Tetragonal In3GaSe4 from first principles

In3GaSe4 was built from In3GaTe4 (I-42m; itself made from InTe by substitution) by replacing Te by Se.

PBEsol: plane-wave DFT (VASP), gave the structure
MACE-MPA-0: machine-learned potential, relaxed for itself

Computing times, on virtual CPUs of a shared server
Method | k-points | One run
PBEsol (VASP) | 7×7×7 | not given
r2SCAN (GPAW) | 7×7×7 | 5.6 min on 6 CPUs
MACE-MPA-0 | n/a | under 1 s on 1 CPU
One run is the wall time to compute the 8-atom cell from scratch, at fixed geometry with those k-points, plus any analysis of its bands, orbitals and charges, which differs between methods.

A machine-learned potential finds that this structure, once disturbed, distorts and gains at least 11 meV per atom.

The crystal is tetragonal (I-42m). Its primitive cell in POSCAR format:
In3GaSe4
1.0
-3.9589 3.9589 3.2604
3.9589 -3.9589 3.2604
3.9589 3.9589 -3.2604
Ga In Se
1 3 4
Direct
0 0 0
0.5 0 0.5
0 0.5 0.5
0.5 0.5 0
0.4027 0.4027 0.3448
0.9421 0.5973 0
0.5973 0.9421 0
0.0579 0.0579 0.6552

Ga has 4 Se at 2.45 Å.

Formation energy (eV/atom): PBEsol gives −0.439, MACE-MPA-0 gives −0.484
Volume per atom (Å³): PBEsol gives 25.55, MACE-MPA-0 gives 28.30

It has no band gap in PBEsol.

At 0 K, MACE-MPA-0 finds it unstable, with imaginary vibration at the zone centre (down to 33i cm⁻¹).